Trigonal Rb4PtAs2 from first principles

The starting structure is a calculated one from the Alexandria database (agm006036405).

Structure relaxed by r2SCAN in the program VASP. Also run on that structure: LDA (Quantum ESPRESSO). Relaxed separately: PBEsol (GPAW) and the machine-learned potential PET-OMat-S.

Computing times, on virtual CPUs of a shared Intel Xeon server
Method | k-points | One run
r2SCAN (VASP) | 7×7×7 | not given
r2SCAN (GPAW) | 7×7×7 | 12 min on 8 CPUs
PBEsol (GPAW) | 7×7×7 | 4.4 min on 6 CPUs
LDA (Quantum ESPRESSO) | 7×7×7 | not given
rSCAN (GPAW) | 7×7×7 | 13 min on 8 CPUs
PET-OMat-S | n/a | under 1 s on 1 CPU
One run is the wall time to compute the 7-atom cell from scratch, at fixed geometry with those k-points, plus any analysis of its bands, orbitals and charges, which differs between methods.

The density of states is a broadened average over interpolated bands, and can be 20% or more from the value at the Fermi level itself.

data_Rb4PtAs2
_symmetry_space_group_name_H-M 'R-3m'
_symmetry_Int_Tables_number 166
_cell_length_a 5.874
_cell_length_b 5.874
_cell_length_c 28.211
_cell_angle_alpha 90
_cell_angle_beta 90
_cell_angle_gamma 120
loop_
_atom_site_label
_atom_site_fract_x
_atom_site_fract_y
_atom_site_fract_z
As1 0 0 0.083
Rb1 0 0 0.2089
Rb2 0 0 0.3686
Pt1 0 0 0

Property | Method and value
Formation energy (eV/atom) | r2SCAN gives −0.501, PBEsol gives −0.326, PET-OMat-S gives −0.385
Volume per atom (Å³) | r2SCAN gives 40.14, PBEsol gives 38.87, PET-OMat-S gives 41.30
Bulk modulus (GPa) | PET-OMat-S gives 14
Density of states at E_F (states/eV per atom) | r2SCAN gives 0.98, PBEsol gives 0.91, LDA gives 0.89
Shear modulus (GPa) | PET-OMat-S gives 6
Debye temperature from elasticity (K) | PET-OMat-S gives 120
Highest phonon at Γ (cm⁻¹) | PET-OMat-S gives 249

It has no band gap in r2SCAN, and the states at the Fermi level are mainly Pt d and As p. Local-orbital LDA in the program SIESTA disagrees on the volume per atom, giving 35.83 Å³. The hybrid HSE06 in the program VASP has no result, as it failed a test of convergence.

At 0 K, local-orbital LDA in the program SIESTA finds no imaginary vibration at the zone centre.